SrCo2O3 (Cmmm)

The starting structure is that of SrCu2O3 (Cmmm), with Cu replaced by Co.

Method
We optimised the atoms and lattice with plane-wave PBE in VASP, keeping the symmetry. For comparison we relaxed it with the machine-learned potential CHGNet 0.3.0.

Computing times, on virtual CPUs of a shared server
Method | k-points | One run
PBE (VASP) | 11×11×11 | 2.9 min on 6 CPUs
CHGNet 0.3.0 | n/a | under 1 s on 1 CPU
One run is the wall time to compute the 6-atom cell from scratch, at fixed geometry with those k-points, plus any analysis of its bands, orbitals and charges, which differs between methods.

A machine-learned potential finds that this structure, once disturbed, distorts and gains at least 12 meV per atom. PBE often misses the gap of magnetic compounds like this one. The density of states is a broadened average over interpolated bands, and can be 20% or more from the value at the Fermi level itself. Bulk SrCo2O3 was computed with parallel spins. At its relaxed geometry under PBE, one antiparallel start ends about 155 meV per magnetic atom higher, and no other order was tried.

Structure
data_SrCo2O3
_symmetry_space_group_name_H-M 'Cmmm'
_symmetry_Int_Tables_number 65
_cell_length_a 3.835
_cell_length_b 11.402
_cell_length_c 3.684
_cell_angle_alpha 90
_cell_angle_beta 90
_cell_angle_gamma 90
loop_
_atom_site_label
_atom_site_fract_x
_atom_site_fract_y
_atom_site_fract_z
O1 0 0.172 0
O2 0 0.5 0
Co1 0 0.3378 0
Sr1 0 0 0.5

Properties
Property | Method and value
Formation energy (eV/atom) | PBE gives −1.421
Spin moment per atom (μB) | PBE gives 0.56
Volume per atom (Å³) | PBE gives 13.42, CHGNet 0.3.0 gives 13.80
Bulk modulus (GPa) | CHGNet 0.3.0 gives 57
Density of states at E_F (states/eV per atom) | PBE gives 0.90

It has no band gap in PBE, and the states at the Fermi level are mainly Co d. The force field rigid-ion Morse has no result, as it relaxes the parent to another structure.

Stability
At 0 K, CHGNet 0.3.0 finds no imaginary vibration in a supercell of 12 atoms.